Relaxed structures: Zn4Al

In Zn4Al, every Zn atom was replaced by Mg, Ga or Au. Each began in the structure of Zn4Al, and the atoms and the lattice relaxed within its symmetry.

Zn4Al (C2/m), relaxed in LDA (VASP):
{"group": "C2/m", "cell": {"a": 8.242, "b": 3.804, "c": 5.919, "beta": 129.83}, "sites": [["Al", "2a", 0, 0, 0], ["Zn", "4i", 0.1, 0.5, 0.4015], ["Zn", "4i", 0.1968, 0, 0.7929]]}

Zn4Al (C2/m), relaxed in r2SCAN (our DFT code):
{"group": "C2/m", "cell": {"a": 8.362, "b": 3.858, "c": 6.001, "beta": 129.83}, "sites": [["Al", "2a", 0, 0, 0], ["Zn", "4i", 0.1007, 0.5, 0.4021], ["Zn", "4i", 0.1981, 0, 0.7955]]}

Zn4Al (C2/m), relaxed in HSE06 (our DFT code):
{"group": "C2/m", "cell": {"a": 8.548, "b": 3.939, "c": 6.084, "beta": 130.23}, "sites": [["Al", "2a", 0, 0, 0], ["Zn", "4i", 0.0997, 0.5, 0.4003], ["Zn", "4i", 0.1991, 0, 0.7973]]}

Mg4Al (I4/m), relaxed in LDA (VASP):
{"group": "I4/m", "cell": {"a": 6.854, "c": 4.341}, "sites": [["Al", "2a", 0, 0, 0], ["Mg", "8h", 0.1032, 0.7033, 0.5]]}

Ga4Al (C2/m), relaxed in r2SCAN (our DFT code):
{"group": "C2/m", "cell": {"a": 8.937, "b": 4.197, "c": 6.381, "beta": 133.63}, "sites": [["Al", "2a", 0, 0, 0], ["Ga", "4i", 0.1045, 0.5, 0.4033], ["Ga", "4i", 0.2018, 0, 0.8068]]}

Ga4Al (C2/m), relaxed in HSE06 (our DFT code):
{"group": "C2/m", "cell": {"a": 9.028, "b": 4.338, "c": 6.298, "beta": 133.53}, "sites": [["Al", "2a", 0, 0, 0], ["Ga", "4i", 0.1051, 0.5, 0.8059], ["Ga", "4i", 0.2011, 0, 0.5971]]}

Au4Al (C2/m), relaxed in PBEsol (our DFT code):
{"group": "C2/m", "cell": {"a": 9.847, "b": 3.252, "c": 6.931, "beta": 131.75}, "sites": [["Al", "2a", 0, 0, 0], ["Au", "4i", 0.0813, 0.5, 0.369], ["Au", "4i", 0.2263, 0, 0.8096]]}

Au4Al (C2/m), held on the lattice of Zn4Al, relaxed in PBEsol (our DFT code):
{"group": "C2/m", "cell": {"a": 8.364, "b": 3.847, "c": 5.998, "beta": 130.26}, "sites": [["Al", "2a", 0, 0, 0], ["Au", "4i", 0.101, 0.5, 0.3934], ["Au", "4i", 0.1975, 0, 0.8077]]}

Au4Al (C2/m), held on the lattice of Zn4Al, relaxed in r2SCAN (our DFT code):
{"group": "C2/m", "cell": {"a": 8.362, "b": 3.858, "c": 6.001, "beta": 129.83}, "sites": [["Al", "2a", 0, 0, 0], ["Au", "4i", 0.101, 0.5, 0.3927], ["Au", "4i", 0.1971, 0, 0.8083]]}

Au4Al (C2/m), held on the lattice of Zn4Al, relaxed in HSE06 (our DFT code):
{"group": "C2/m", "cell": {"a": 8.554, "b": 3.937, "c": 6.086, "beta": 130.25}, "sites": [["Al", "2a", 0, 0, 0], ["Au", "4i", 0.1016, 0.5, 0.3928], ["Au", "4i", 0.1951, 0, 0.807]]}
